Cubic Er4Mn7Si6 from first principles

The starting structure is that of Lu4Ru7Ge6 (Im-3m), with Lu replaced by Er, Ru replaced by Mn, and Ge replaced by Si.

VASP relaxed the atoms and the lattice in PBE, with PBE PAW potentials (Si, Mn_pv, Er_3), a 520 eV cutoff, Gaussian smearing of 0.1 eV and 5×5×5 k-points along the computed cell's own vectors. The spins are collinear and spin–orbit coupling is left out, so no moment has an orbital part. An atom's moment is the part within a sphere round it, so the atoms' moments needn't add up to the cell's. In a test, such moments on V to Ni lay typically 0.2 to 0.4 μB from measured ordered moments. In a test, a search of spin orders like the one below ended with antiparallel spins for three in four known antiferromagnets, and with parallel ones for seven in eight ferromagnets.

Computing times, on virtual CPUs of a shared server
Method | k-points | Work | Runs | Total CPU time
PBE (VASP) | 5×5×5 | 1 cell of 17 atoms, relaxed | 8 | 2.6 h
A total includes any relaxation, mostly from another method's geometry, and further runs for band edges, spin states, other properties or references, whose cells and meshes can differ.

The 4f electrons of Er are frozen in the core, as in Er³⁺, so no computed moment includes theirs. By Hund's rules the free ion has 9 μB, from spin and orbit together, and a crystal's field can lower that. The PBE formation energy is against the pure elements, each relaxed by the same method, and has no fitted corrections. In a test on known compounds, such values lay typically 0.05 eV per atom from measured enthalpies, and over 0.18 in one case of ten. It doesn't show whether the crystal is stable against other compounds.

The crystal is cubic, Im-3m (No. 229), with a = 8.205 Å. These and the sites are of the conventional cell, and the computed one has 17 atoms.

Element | Site | Position | Spin moment in PBE, without the 4f electrons of Er (μB)
Si | 12e | 0, 0, 0.3326 | −0.04
Mn | 2a | 0, 0, 0 | −3.51
Mn | 12d | 0, 1/4, 1/2 | 2.34
Er | 8c | 1/4, 1/4, 1/4 | −0.17

Net spin moment of the 17-atom cell, without the 4f electrons of Er: PBE gives 9.56 μB
Formation energy: PBE gives −0.435 eV/atom
Volume: PBE gives 16.24 Å³ per atom

In PBE the state given has antiparallel spins that don't cancel, and no gap or one of under 0.1 eV. Its spins started with sizes of 4 μB on Mn. The crystal was first relaxed from a start with parallel spins, and two other patterns of signs were then tried at that geometry. The lower lay 14 meV per atom of Mn below the first state, so it was relaxed in its turn and is the one given. The first had parallel spins, with a net moment of 16.23 μB for this cell. An order that wasn't tried may lie lower. The relaxation kept the symmetry of the atoms and their starting spins. Any distortions of under 0.02 Å were then averaged out.